Monoclinic Pd3Pt3Ag2 from first principles

Pd3Pt3Ag2 was modelled from Pt3Ag (R-3m) by replacing 50% of the Pt by Pd in an ordered pattern.

The geometry is from r2SCAN (our DFT code, 500 eV cutoff) under symmetry constraints. Values from the hybrid HSE06 (our DFT code), PBEsol (our DFT code) and the machine-learned potential PET-OMAD-S follow a separate relaxation.

Computing times, on virtual CPUs of a shared AMD EPYC server
Method | k-points | One run
r2SCAN (our DFT code) | 14×8×4 | 2.5 min on 1 CPU
r2SCAN (VASP) | 14×8×4 | not given
PBEsol (our DFT code) | 14×8×4 | 92 s on 1 CPU
r2SCAN+D3(BJ) (our DFT code) | 14×8×4 | 67 s on 1 CPU
HSE06 (our DFT code) | 11×7×3 | 49 s on 6 CPUs
HSEsol (our DFT code) | 11×7×3 | 49 s on 6 CPUs
PET-OMAD-S | n/a | under 1 s on 1 CPU
One run is the wall time to compute the 8-atom cell from scratch, at fixed geometry with those k-points, plus any analysis of its bands, orbitals and charges, which differs between methods.

HSE06 tends to make a metal's bands too wide and its moments too large, so a GGA is often nearer to measurement. The density of states is a broadened average over interpolated bands, and can be 20% or more from the value at the Fermi level itself.

Property | r2SCAN | HSE06 | PBEsol | PET-OMAD-S
Formation energy (eV/atom) | −0.037 | −0.048 | −0.022 | −0.019
Volume per atom (Å³) | 15.50 | 15.50 | 15.13 | 15.11
Bulk modulus (GPa) | n/a | n/a | 209 | 195
Density of states within 0.4 eV of E_F (states/eV per atom) | 1.12 | 0.70 | 1.18 | n/a
Shear modulus (GPa) | n/a | n/a | 63 | 57
Debye temperature from elasticity (K) | n/a | n/a | 274 | 261

It has no band gap in r2SCAN, and the states at the Fermi level are mainly Pt d and Pd d. It has none in HSE06 or HSEsol either. VdW-DF2 in the program VASP disagrees on the volume per atom, giving 17.68 Å³.

At 0 K, r2SCAN finds no imaginary vibration at the zone centre. Its r2SCAN energy of mixing from Pt3Ag and Pd3Ag in the R-3m structure is −18 meV/atom.

{"space_group": "P2/m (No. 10)", "abc_angstrom": [4.806, 2.779, 9.414], "angles": [90, 99.49, 90], "sites": [["Ag", "1f", 0, 0.5, 0.5], ["Ag", "1g", 0.5, 0, 0.5], ["Pd", "1a", 0, 0, 0], ["Pt", "1e", 0.5, 0.5, 0], ["Pd", "2m", 0.2465, 0, 0.7516], ["Pt", "2n", 0.2513, 0.5, 0.2439]]}